Relaxed structures: LiZrRhSn

In LiZrRhSn, every Zr atom was replaced by Ti or Hf. Each began in the structure of LiZrRhSn, and the atoms and the lattice relaxed within its symmetry.

LiZrRhSn (F-43m), relaxed in PBEsol (ABINIT):
{"group": "F-43m", "cell": {"a": 6.399}, "sites": [["Li", "4a", 0, 0, 0], ["Rh", "4b", 0, 0, 0.5], ["Sn", "4d", 0.25, 0.25, 0.75], ["Zr", "4c", 0.25, 0.25, 0.25]]}

LiZrRhSn (F-43m), relaxed in LDA (GPAW):
{"group": "F-43m", "cell": {"a": 6.344}, "sites": [["Li", "4a", 0, 0, 0], ["Rh", "4b", 0, 0, 0.5], ["Sn", "4d", 0.25, 0.25, 0.75], ["Zr", "4c", 0.25, 0.25, 0.25]]}

LiZrRhSn (F-43m), relaxed in M06-SX (VASP):
{"group": "F-43m", "cell": {"a": 6.428}, "sites": [["Li", "4a", 0, 0, 0], ["Rh", "4b", 0, 0, 0.5], ["Sn", "4d", 0.25, 0.25, 0.75], ["Zr", "4c", 0.25, 0.25, 0.25]]}

LiTiRhSn (F-43m), relaxed in PBEsol (ABINIT):
{"group": "F-43m", "cell": {"a": 6.224}, "sites": [["Li", "4a", 0, 0, 0], ["Rh", "4b", 0, 0, 0.5], ["Sn", "4d", 0.25, 0.25, 0.75], ["Ti", "4c", 0.25, 0.25, 0.25]]}

LiTiRhSn (F-43m), relaxed in LDA (GPAW):
{"group": "F-43m", "cell": {"a": 6.169}, "sites": [["Li", "4a", 0, 0, 0], ["Rh", "4b", 0, 0, 0.5], ["Sn", "4d", 0.25, 0.25, 0.75], ["Ti", "4c", 0.25, 0.25, 0.25]]}

LiTiRhSn (F-43m), relaxed in HSE06 (VASP):
{"group": "F-43m", "cell": {"a": 6.226}, "sites": [["Li", "4a", 0, 0, 0], ["Rh", "4b", 0, 0, 0.5], ["Sn", "4d", 0.25, 0.25, 0.75], ["Ti", "4c", 0.25, 0.25, 0.25]]}

LiTiRhSn (F-43m), relaxed in M06-SX (VASP):
{"group": "F-43m", "cell": {"a": 6.225}, "sites": [["Li", "4a", 0, 0, 0], ["Rh", "4b", 0, 0, 0.5], ["Sn", "4d", 0.25, 0.25, 0.75], ["Ti", "4c", 0.25, 0.25, 0.25]]}

LiHfRhSn (F-43m), relaxed in PBEsol (ABINIT):
{"group": "F-43m", "cell": {"a": 6.368}, "sites": [["Hf", "4c", 0.25, 0.25, 0.25], ["Li", "4a", 0, 0, 0], ["Rh", "4b", 0, 0, 0.5], ["Sn", "4d", 0.25, 0.25, 0.75]]}

LiHfRhSn (F-43m), relaxed in LDA (GPAW):
{"group": "F-43m", "cell": {"a": 6.317}, "sites": [["Hf", "4c", 0.25, 0.25, 0.25], ["Li", "4a", 0, 0, 0], ["Rh", "4b", 0, 0, 0.5], ["Sn", "4d", 0.25, 0.25, 0.75]]}

LiHfRhSn (F-43m), relaxed in r2SCAN (GPAW):
{"group": "F-43m", "cell": {"a": 6.419}, "sites": [["Hf", "4c", 0.25, 0.25, 0.25], ["Li", "4a", 0, 0, 0], ["Rh", "4b", 0, 0, 0.5], ["Sn", "4d", 0.25, 0.25, 0.75]]}

LiHfRhSn (F-43m), relaxed in HSE06 (VASP):
{"group": "F-43m", "cell": {"a": 6.379}, "sites": [["Hf", "4c", 0.25, 0.25, 0.25], ["Li", "4a", 0, 0, 0], ["Rh", "4b", 0, 0, 0.5], ["Sn", "4d", 0.25, 0.25, 0.75]]}

LiHfRhSn (F-43m), relaxed in M06-SX (VASP):
{"group": "F-43m", "cell": {"a": 6.384}, "sites": [["Hf", "4c", 0.25, 0.25, 0.25], ["Li", "4a", 0, 0, 0], ["Rh", "4b", 0, 0, 0.5], ["Sn", "4d", 0.25, 0.25, 0.75]]}

LiTiRhSn (F-43m), held on the lattice of LiZrRhSn, relaxed in PBEsol (ABINIT):
{"group": "F-43m", "cell": {"a": 6.399}, "sites": [["Li", "4a", 0, 0, 0], ["Rh", "4b", 0, 0, 0.5], ["Sn", "4d", 0.25, 0.25, 0.75], ["Ti", "4c", 0.25, 0.25, 0.25]]}

LiTiRhSn (F-43m), held on the lattice of LiZrRhSn, relaxed in LDA (GPAW):
{"group": "F-43m", "cell": {"a": 6.344}, "sites": [["Li", "4a", 0, 0, 0], ["Rh", "4b", 0, 0, 0.5], ["Sn", "4d", 0.25, 0.25, 0.75], ["Ti", "4c", 0.25, 0.25, 0.25]]}

LiTiRhSn (F-43m), held on the lattice of LiZrRhSn, relaxed in r2SCAN (GPAW):
{"group": "F-43m", "cell": {"a": 6.451}, "sites": [["Li", "4a", 0, 0, 0], ["Rh", "4b", 0, 0, 0.5], ["Sn", "4d", 0.25, 0.25, 0.75], ["Ti", "4c", 0.25, 0.25, 0.25]]}

LiTiRhSn (F-43m), held on the lattice of LiZrRhSn, relaxed in HSE06 (VASP):
{"group": "F-43m", "cell": {"a": 6.414}, "sites": [["Li", "4a", 0, 0, 0], ["Rh", "4b", 0, 0, 0.5], ["Sn", "4d", 0.25, 0.25, 0.75], ["Ti", "4c", 0.25, 0.25, 0.25]]}

LiTiRhSn (F-43m), held on the lattice of LiZrRhSn, relaxed in M06-SX (VASP):
{"group": "F-43m", "cell": {"a": 6.428}, "sites": [["Li", "4a", 0, 0, 0], ["Rh", "4b", 0, 0, 0.5], ["Sn", "4d", 0.25, 0.25, 0.75], ["Ti", "4c", 0.25, 0.25, 0.25]]}
